K4AuI2Cl (P2/m)

K4AuI2Cl was modelled from Cs4AuBr2Cl (P2/m) by replacing Br by I, then replacing Cs by K.

We optimised the atoms and lattice with plane-wave r2SCAN in our DFT code, keeping the symmetry. We then ran the hybrid HSE06 (Quantum ESPRESSO) on the result. For comparison we relaxed it with PBEsol (our DFT code).

Computing times, on virtual CPUs of a shared AMD EPYC server
Method | k-points | One run
r2SCAN (our DFT code) | 3×5×3 | 42 s on 1 CPU
PBEsol (our DFT code) | 3×5×3 | 36 s on 1 CPU
r2SCAN+D3(BJ)-ATM+SOC (our DFT code) | 3×5×3 | 58 s on 2 CPUs
mTASK (VASP) | 3×5×3 | not given
HSE06 (Quantum ESPRESSO) | 2×3×2 | not given
HISS (our DFT code) | 2×3×2 | 64 s on 1 CPU
One run is the wall time to compute the 8-atom cell from scratch, at fixed geometry with those k-points, plus any analysis of its bands, orbitals and charges, which differs between methods.

The HSE06 k-mesh misses a band edge, which was reached by a step of 0.61 eV along the r2SCAN bands. Spin-orbit coupling is left out of the properties listed below, though the crystal holds I. The formation energy's elemental references include the I2 molecule.

Property | r2SCAN | HSE06 | PBEsol
Band gap (eV) | 3.59 | 3.93 | 3.23
Formation energy (eV/atom) | −1.514 | n/a | −1.305
Volume per atom (Å³) | 39.16 | n/a | 37.97
Mean static permittivity | 5.4 | n/a | 6.0
Bulk modulus (GPa) | n/a | n/a | 13
Harmonic-mean electron mass (m_e) | 0.682 | n/a | 0.678

In r2SCAN the gap is direct; the valence edge is mainly Au s; the conduction edge is mainly K s and Au p. mTASK in the program VASP disagrees on the band gap, giving 5.89 eV.

At 0 K, r2SCAN finds no imaginary vibration at the zone centre.

The crystal is monoclinic (P2/m). Its primitive cell in POSCAR format:
K4AuI2Cl
1.0
8.2937 0 -0.0119
0 4.7963 0
-2.765 0 7.8797
Cl I K Au
1 2 4 1
Direct
0 0.5 0.5
0.5 0.5 0
0.5 0 0.5
0.2258 0 0.7346
0.7742 0 0.2654
0.2302 0.5 0.2516
0.7698 0.5 0.7484
0 0 0